Relaxed structures: SiSn

In SiSn, every Si atom was replaced by Ge or Pb. Each began in the structure of SiSn, and the atoms and the lattice relaxed within its symmetry.

SiSn (Pmna), relaxed in r2SCAN (our DFT code):
{"group": "Pmna", "cell": {"a": 4.189, "b": 8.548, "c": 5.941}, "sites": [["Si", "4h", 0, 0.4035, 0.3561], ["Sn", "4h", 0, 0.1497, 0.5976]]}

SiSn (Pmna), relaxed in PBEsol (our DFT code):
{"group": "Pmna", "cell": {"a": 4.172, "b": 8.509, "c": 5.913}, "sites": [["Si", "4h", 0, 0.4046, 0.3545], ["Sn", "4h", 0, 0.1504, 0.596]]}

SiSn (Pmna), relaxed in vdW-DF-cx (VASP):
{"group": "Pmna", "cell": {"a": 4.177, "b": 8.556, "c": 5.93}, "sites": [["Si", "4h", 0, 0.4051, 0.3544], ["Sn", "4h", 0, 0.1503, 0.5955]]}

SiSn (Pmna), relaxed in r2SCAN+rVV10 (our DFT code):
{"group": "Pmna", "cell": {"a": 4.173, "b": 8.523, "c": 5.918}, "sites": [["Si", "4h", 0, 0.4037, 0.3558], ["Sn", "4h", 0, 0.1497, 0.597]]}

SiSn (Pmna), relaxed in HSE06 (our DFT code):
{"group": "Pmna", "cell": {"a": 4.186, "b": 8.541, "c": 5.926}, "sites": [["Si", "4h", 0, 0.4025, 0.357], ["Sn", "4h", 0, 0.1491, 0.5984]]}

SiSn (Pmna), relaxed in HISS (our DFT code):
{"group": "Pmna", "cell": {"a": 4.17, "b": 8.493, "c": 5.904}, "sites": [["Si", "4h", 0, 0.4016, 0.3578], ["Sn", "4h", 0, 0.1484, 0.6]]}

SiSn (Pmna), relaxed in LDA (CP2K):
{"group": "Pmna", "cell": {"a": 4.133, "b": 8.39, "c": 5.836}, "sites": [["Si", "4h", 0, 0.402, 0.3563], ["Sn", "4h", 0, 0.1484, 0.5998]]}

GeSn (Pmna), relaxed in r2SCAN (our DFT code):
{"group": "Pmna", "cell": {"a": 4.312, "b": 8.727, "c": 6.102}, "sites": [["Ge", "4h", 0, 0.3956, 0.3615], ["Sn", "4h", 0, 0.1439, 0.6057]]}

GeSn (Pmna), relaxed in PBEsol (our DFT code):
{"group": "Pmna", "cell": {"a": 4.283, "b": 8.716, "c": 6.101}, "sites": [["Ge", "4h", 0, 0.3959, 0.3611], ["Sn", "4h", 0, 0.144, 0.6041]]}

GeSn (Pmna), relaxed in r2SCAN+rVV10 (our DFT code):
{"group": "Pmna", "cell": {"a": 4.29, "b": 8.691, "c": 6.073}, "sites": [["Ge", "4h", 0, 0.3959, 0.3611], ["Sn", "4h", 0, 0.144, 0.6051]]}

GeSn (Pmna), relaxed in HSE06 (our DFT code):
{"group": "Pmna", "cell": {"a": 4.316, "b": 8.731, "c": 6.087}, "sites": [["Ge", "4h", 0, 0.3947, 0.362], ["Sn", "4h", 0, 0.1431, 0.6066]]}

GeSn (Pmna), relaxed in HISS (our DFT code):
{"group": "Pmna", "cell": {"a": 4.286, "b": 8.661, "c": 6.044}, "sites": [["Ge", "4h", 0, 0.3946, 0.3621], ["Sn", "4h", 0, 0.1431, 0.607]]}

GeSn (Pmna), relaxed in LDA (CP2K):
{"group": "Pmna", "cell": {"a": 4.236, "b": 8.553, "c": 5.981}, "sites": [["Ge", "4h", 0, 0.3947, 0.3618], ["Sn", "4h", 0, 0.143, 0.6072]]}

PbSn (Pmna), relaxed in r2SCAN (our DFT code):
{"group": "Pmna", "cell": {"a": 4.743, "b": 9.575, "c": 6.8}, "sites": [["Pb", "4h", 0, 0.3675, 0.3836], ["Sn", "4h", 0, 0.1168, 0.6311]]}

PbSn (Pmna), relaxed in PBEsol (our DFT code):
{"group": "Pmna", "cell": {"a": 4.716, "b": 9.53, "c": 6.768}, "sites": [["Pb", "4h", 0, 0.3674, 0.3839], ["Sn", "4h", 0, 0.1168, 0.631]]}

PbSn (Pmna), relaxed in vdW-DF-cx (VASP):
{"group": "Pmna", "cell": {"a": 4.725, "b": 9.547, "c": 6.783}, "sites": [["Pb", "4h", 0, 0.3679, 0.3835], ["Sn", "4h", 0, 0.117, 0.6309]]}

PbSn (Pmna), relaxed in r2SCAN+rVV10 (our DFT code):
{"group": "Pmna", "cell": {"a": 4.713, "b": 9.513, "c": 6.758}, "sites": [["Pb", "4h", 0, 0.3676, 0.3836], ["Sn", "4h", 0, 0.1169, 0.6311]]}

PbSn (Pmna), relaxed in HSE06 (our DFT code):
{"group": "Pmna", "cell": {"a": 4.751, "b": 9.581, "c": 6.747}, "sites": [["Pb", "4h", 0, 0.368, 0.3828], ["Sn", "4h", 0, 0.1174, 0.6307]]}

PbSn (Pmna), relaxed in HISS (our DFT code):
{"group": "Pmna", "cell": {"a": 4.713, "b": 9.519, "c": 6.68}, "sites": [["Pb", "4h", 0, 0.3684, 0.3827], ["Sn", "4h", 0, 0.1179, 0.6301]]}

PbSn (Pmna), relaxed in LDA (CP2K):
{"group": "Pmna", "cell": {"a": 4.615, "b": 9.269, "c": 6.555}, "sites": [["Pb", "4h", 0, 0.3699, 0.3805], ["Sn", "4h", 0, 0.1194, 0.6294]]}

GeSn (Pmna), held on the lattice of SiSn, relaxed in r2SCAN (our DFT code):
{"group": "Pmna", "cell": {"a": 4.189, "b": 8.548, "c": 5.941}, "sites": [["Ge", "4h", 0, 0.3966, 0.3603], ["Sn", "4h", 0, 0.1445, 0.6029]]}

GeSn (Pmna), held on the lattice of SiSn, relaxed in PBEsol (our DFT code):
{"group": "Pmna", "cell": {"a": 4.172, "b": 8.509, "c": 5.913}, "sites": [["Ge", "4h", 0, 0.3972, 0.3591], ["Sn", "4h", 0, 0.1448, 0.6015]]}

GeSn (Pmna), held on the lattice of SiSn, relaxed in r2SCAN+rVV10 (our DFT code):
{"group": "Pmna", "cell": {"a": 4.173, "b": 8.523, "c": 5.918}, "sites": [["Ge", "4h", 0, 0.3969, 0.3599], ["Sn", "4h", 0, 0.1447, 0.6022]]}

GeSn (Pmna), held on the lattice of SiSn, relaxed in HSE06 (our DFT code):
{"group": "Pmna", "cell": {"a": 4.186, "b": 8.541, "c": 5.925}, "sites": [["Ge", "4h", 0, 0.3958, 0.3607], ["Sn", "4h", 0, 0.1439, 0.6036]]}

GeSn (Pmna), held on the lattice of SiSn, relaxed in HISS (our DFT code):
{"group": "Pmna", "cell": {"a": 4.17, "b": 8.494, "c": 5.903}, "sites": [["Ge", "4h", 0, 0.3955, 0.361], ["Sn", "4h", 0, 0.1437, 0.6046]]}

GeSn (Pmna), held on the lattice of SiSn, relaxed in LDA (CP2K):
{"group": "Pmna", "cell": {"a": 4.133, "b": 8.389, "c": 5.837}, "sites": [["Ge", "4h", 0, 0.3956, 0.3605], ["Sn", "4h", 0, 0.1436, 0.6049]]}
